Hexagonal Y3RuAl3Sn2 from first principles

The starting structure is a calculated one from the Alexandria database (agm002328790).

How was it computed?
Our DFT code relaxed the cell in r2SCAN, with our DFT code's soft PAW datasets, plane waves to 500 eV, Gaussian smearing of 0.1 eV. That geometry also served for the hybrid HSE06 (our DFT code). A copy was also relaxed with PBEsol (our DFT code) and the machine-learned potential PET-MAD-S 1.6.

Computing times, on virtual CPUs of a shared AMD EPYC server
Method | k-points | One run
r2SCAN (our DFT code) | 5×5×8 | 58 s on 1 CPU
r2SCAN (GPAW) | 5×5×8 | not given
PBEsol (our DFT code) | 5×5×8 | 47 s on 1 CPU
r2SCAN+SOC (our DFT code) | 5×5×8 | 93 s on 1 CPU
HSE06 (our DFT code) | 5×5×8 | 2.2 min on 6 CPUs
HSE03 (our DFT code) | 5×5×8 | 1.8 min on 6 CPUs
PET-MAD-S 1.6 | n/a | under 1 s on 1 CPU
PBEsol+DMFT (w2dynamics) | 8×6×6 | not given
One run is the wall time to compute the 9-atom cell from scratch, at fixed geometry with those k-points, plus any analysis of its bands, orbitals and charges, which differs between methods. DMFT's k-points and times are for primitive cells, which can have fewer atoms, and one run covers its bands and all the iterations of its loop.

HSE06 tends to make a metal's bands too wide and its moments too large, so a GGA is often nearer to measurement. The density of states is a broadened average over interpolated bands, and can be 20% or more from the value at the Fermi level itself.

What does the calculation predict?
Property | Method and value
Formation energy (eV/atom) | r2SCAN gives −0.763, PBEsol gives −0.715, PET-MAD-S 1.6 gives −0.757
Volume per atom (Å³) | r2SCAN gives 21.95, PBEsol gives 21.32, PET-MAD-S 1.6 gives 21.99
Bulk modulus (GPa) | PBEsol gives 86, PET-MAD-S 1.6 gives 76
Density of states at E_F (states/eV per atom) | r2SCAN gives 0.29, HSE06 gives 0.20, PBEsol gives 0.40
Shear modulus (GPa) | PBEsol gives 57, PET-MAD-S 1.6 gives 53
Debye temperature from elasticity (K) | PBEsol gives 369, PET-MAD-S 1.6 gives 356
Highest phonon at Γ (cm⁻¹) | PBEsol gives 348, PET-MAD-S 1.6 gives 351

It has no band gap in r2SCAN. It has none in HSE06 or HSE03 either. Dynamical mean-field theory (PBEsol+DMFT in w2dynamics; U = 4.7 eV and J = 0.62 eV on Ru d) describes the paramagnet at 600 K. Such results depend on U and J. The paramagnet is a Fermi liquid. It has a mass enhancement of 1.0 and no large unscreened d moment.

What is known of its stability?
At 0 K, PBEsol finds no imaginary vibration at the zone centre.

Where are the atoms?
data_Y3RuAl3Sn2
_symmetry_space_group_name_H-M 'P-62m'
_symmetry_Int_Tables_number 189
_cell_length_a 7.231
_cell_length_b 7.231
_cell_length_c 4.363
_cell_angle_alpha 90
_cell_angle_beta 90
_cell_angle_gamma 120
loop_
_atom_site_label
_atom_site_fract_x
_atom_site_fract_y
_atom_site_fract_z
Al1 0 0.2157 0.5
Y1 0 0.6031 0
Ru1 0 0 0
Sn1 0.3333 0.6667 0.5